Relaxed structures: HfPd9Sn2

In HfPd9Sn2, one Sn atom in 4 was replaced by Sb or Bi. All runs used one cell of 24 atoms, in which the atoms and the lattice relaxed.

HfPd9Sn2 (P4/mmm), relaxed in r2SCAN+D3(BJ)-ATM:
{"group": "P4/mmm", "cell": {"a": 3.983, "c": 11.954}, "sites": [["Hf", "1a", 0, 0, 0], ["Pd", "1c", 0.5, 0.5, 0], ["Pd", "2e", 0, 0.5, 0.5], ["Pd", "2h", 0.5, 0.5, 0.3327], ["Pd", "4i", 0, 0.5, 0.1635], ["Sn", "2g", 0, 0, 0.3333]]}

Sb substituting for Sn in HfPd9Sn2 (P4/mmm), 1 in 4, relaxed in r2SCAN:
{"group": "I4mm", "cell": {"a": 5.652, "c": 23.992}, "sites": [["Hf", "2a", 0, 0, 0.0004], ["Hf", "2a", 0, 0, 0.5002], ["Pd", "4b", 0, 0.5, 0.0001], ["Pd", "4b", 0, 0.5, 0.1665], ["Pd", "4b", 0, 0.5, 0.3338], ["Pd", "8c", 0.2492, 0.2492, 0.2499], ["Pd", "8c", 0.2496, 0.2496, 0.4186], ["Pd", "8c", 0.2499, 0.2499, 0.0817], ["Sb", "2a", 0, 0, 0.8324], ["Sn", "2a", 0, 0, 0.1661], ["Sn", "2a", 0, 0, 0.3333], ["Sn", "2a", 0, 0, 0.6662]]}

Sb substituting for Sn in HfPd9Sn2 (P4/mmm), 1 in 4, relaxed in PBEsol:
{"group": "I4mm", "cell": {"a": 5.612, "c": 23.839}, "sites": [["Hf", "2a", 0, 0, 0.0004], ["Hf", "2a", 0, 0, 0.5003], ["Pd", "4b", 0, 0.5, 0], ["Pd", "4b", 0, 0.5, 0.1666], ["Pd", "4b", 0, 0.5, 0.3337], ["Pd", "8c", 0.2495, 0.2495, 0.25], ["Pd", "8c", 0.2498, 0.2498, 0.4183], ["Pd", "8c", 0.25, 0.25, 0.5818], ["Sb", "2a", 0, 0, 0.8328], ["Sn", "2a", 0, 0, 0.166], ["Sn", "2a", 0, 0, 0.3334], ["Sn", "2a", 0, 0, 0.6662]]}

Sb substituting for Sn in HfPd9Sn2 (P4/mmm), 1 in 4, relaxed in r2SCAN+D3(BJ)-ATM:
{"group": "I4mm", "cell": {"a": 5.635, "c": 23.915}, "sites": [["Hf", "2a", 0, 0, 0.0004], ["Hf", "2a", 0, 0, 0.5002], ["Pd", "4b", 0, 0.5, 0.0001], ["Pd", "4b", 0, 0.5, 0.1665], ["Pd", "4b", 0, 0.5, 0.3337], ["Pd", "8c", 0.2492, 0.2492, 0.2499], ["Pd", "8c", 0.2497, 0.2497, 0.4184], ["Pd", "8c", 0.2499, 0.2499, 0.0818], ["Sb", "2a", 0, 0, 0.8325], ["Sn", "2a", 0, 0, 0.1662], ["Sn", "2a", 0, 0, 0.3333], ["Sn", "2a", 0, 0, 0.6663]]}

Sb substituting for Sn in HfPd9Sn2 (P4/mmm), 1 in 4, relaxed in HSE06:
{"group": "I4mm", "cell": {"a": 5.649, "c": 23.953}, "sites": [["Hf", "2a", 0, 0, 0.0004], ["Hf", "2a", 0, 0, 0.5001], ["Pd", "4b", 0, 0.5, 0.0001], ["Pd", "4b", 0, 0.5, 0.1666], ["Pd", "4b", 0, 0.5, 0.3338], ["Pd", "8c", 0.2493, 0.2493, 0.25], ["Pd", "8c", 0.2498, 0.2498, 0.4183], ["Pd", "8c", 0.2499, 0.2499, 0.0819], ["Sb", "2a", 0, 0, 0.8321], ["Sn", "2a", 0, 0, 0.1663], ["Sn", "2a", 0, 0, 0.3332], ["Sn", "2a", 0, 0, 0.6664]]}

Bi substituting for Sn in HfPd9Sn2 (P4/mmm), 1 in 4, relaxed in r2SCAN:
{"group": "I4mm", "cell": {"a": 5.67, "c": 24.082}, "sites": [["Bi", "2a", 0, 0, 0.8326], ["Hf", "2a", 0, 0, 0.0008], ["Hf", "2a", 0, 0, 0.5011], ["Pd", "4b", 0, 0.5, 0.0007], ["Pd", "4b", 0, 0.5, 0.1659], ["Pd", "4b", 0, 0.5, 0.3338], ["Pd", "8c", 0.2467, 0.2467, 0.2483], ["Pd", "8c", 0.2475, 0.2475, 0.42], ["Pd", "8c", 0.2499, 0.2499, 0.5818], ["Sn", "2a", 0, 0, 0.1648], ["Sn", "2a", 0, 0, 0.333], ["Sn", "2a", 0, 0, 0.6663]]}

Bi substituting for Sn in HfPd9Sn2 (P4/mmm), 1 in 4, relaxed in PBEsol:
{"group": "I4mm", "cell": {"a": 5.629, "c": 23.919}, "sites": [["Bi", "2a", 0, 0, 0.8329], ["Hf", "2a", 0, 0, 0.0008], ["Hf", "2a", 0, 0, 0.5011], ["Pd", "4b", 0, 0.5, 0.0006], ["Pd", "4b", 0, 0.5, 0.166], ["Pd", "4b", 0, 0.5, 0.3337], ["Pd", "8c", 0.247, 0.247, 0.2485], ["Pd", "8c", 0.2477, 0.2477, 0.4197], ["Pd", "8c", 0.2498, 0.2498, 0.5819], ["Sn", "2a", 0, 0, 0.1648], ["Sn", "2a", 0, 0, 0.3332], ["Sn", "2a", 0, 0, 0.6662]]}

Bi substituting for Sn in HfPd9Sn2 (P4/mmm), 1 in 4, relaxed in r2SCAN+D3(BJ)-ATM:
{"group": "I4mm", "cell": {"a": 5.653, "c": 24.003}, "sites": [["Bi", "2a", 0, 0, 0.8326], ["Hf", "2a", 0, 0, 0.0008], ["Hf", "2a", 0, 0, 0.5011], ["Pd", "4b", 0, 0.5, 0.0007], ["Pd", "4b", 0, 0.5, 0.1659], ["Pd", "4b", 0, 0.5, 0.3337], ["Pd", "8c", 0.2468, 0.2468, 0.2484], ["Pd", "8c", 0.2475, 0.2475, 0.4199], ["Pd", "8c", 0.2499, 0.2499, 0.5819], ["Sn", "2a", 0, 0, 0.1649], ["Sn", "2a", 0, 0, 0.333], ["Sn", "2a", 0, 0, 0.6663]]}

Bi substituting for Sn in HfPd9Sn2 (P4/mmm), 1 in 4, relaxed in HSE06:
{"group": "I4mm", "cell": {"a": 5.666, "c": 24.043}, "sites": [["Bi", "2a", 0, 0, 0.8324], ["Hf", "2a", 0, 0, 0.0007], ["Hf", "2a", 0, 0, 0.501], ["Pd", "4b", 0, 0.5, 0.0007], ["Pd", "4b", 0, 0.5, 0.166], ["Pd", "4b", 0, 0.5, 0.3338], ["Pd", "8c", 0.2469, 0.2469, 0.2485], ["Pd", "8c", 0.2477, 0.2477, 0.4197], ["Pd", "8c", 0.25, 0.25, 0.5819], ["Sn", "2a", 0, 0, 0.1651], ["Sn", "2a", 0, 0, 0.3329], ["Sn", "2a", 0, 0, 0.6664]]}
